Computed properties of Ru3As2P10 (P1)

Ru3As2P10 was modelled from RuP4 (P-1) by replacing 16.7% of the P by As in an ordered pattern.

Method
The geometry is from HSE06 (420 eV cutoff). Values from r2SCAN and the machine-learned potential SevenNet-l3i5 follow a separate relaxation.

Computing times, on virtual CPUs of a shared AMD EPYC server
Method | k-points | One run
HSE06 | 3×2×2 | 80 s on 1 CPU
r2SCAN | 6×4×4 | 2.7 min on 1 CPU
r2SCAN+D3(BJ)-ATM | 6×4×4 | 2.4 min on 2 CPUs
SevenNet-l3i5 | n/a | under 1 s on 1 CPU
One run is the wall time to compute the 15-atom cell from scratch, at fixed geometry with those k-points, plus any analysis of its bands, orbitals and charges, which differs between methods. Semilocal runs correct the energies, forces and stresses of HSE06 for a coarse k-mesh, and a single run's time leaves them out.

The formation energy's elemental references include orthorhombic P. The HSE06 k-mesh is coarse, which can put its gap about 0.05 eV off.

Properties
Property | HSE06 | r2SCAN | SevenNet-l3i5
Band gap (eV) | 1.86 | 1.22 | n/a
Formation energy (eV/atom) | −0.559 | −0.465 | −0.410
Volume per atom (Å³) | 15.93 | 16.17 | 16.39
Bulk modulus (GPa) | n/a | n/a | 132
Harmonic-mean electron mass (m_e) | n/a | 0.453 | n/a

In HSE06 the gap is indirect.

Stability
At 0 K, HSE06 finds no imaginary vibration at the zone centre. Its HSE06 energy of mixing from RuP4 and RuAs4 in the P-1 structure is +19 meV/atom.

Structure
Triclinic, P1 (No. 1), with a = 4.742 Å, b = 7.239 Å, c = 7.602 Å, α = 111.1°, β = 90.3°, γ = 100.3°
P (0.172, 0.169, 0.792), (0.822, 0.836, 0.212), (0.208, 0.702, 0.875), (0.272, 0.430, 0.452), (0.728, 0.571, 0.546), (0.668, 0.090, 0.432), (0.382, 0.167, 0.237), (0.617, 0.824, 0.773), (0.401, 0.633, 0.099), (0.588, 0.373, 0.896)
As (0.794, 0.295, 0.123), (0.344, 0.917, 0.566)
Ru (0.004, 0.992, 0.999), (0.058, 0.625, 0.327), (0.941, 0.377, 0.670)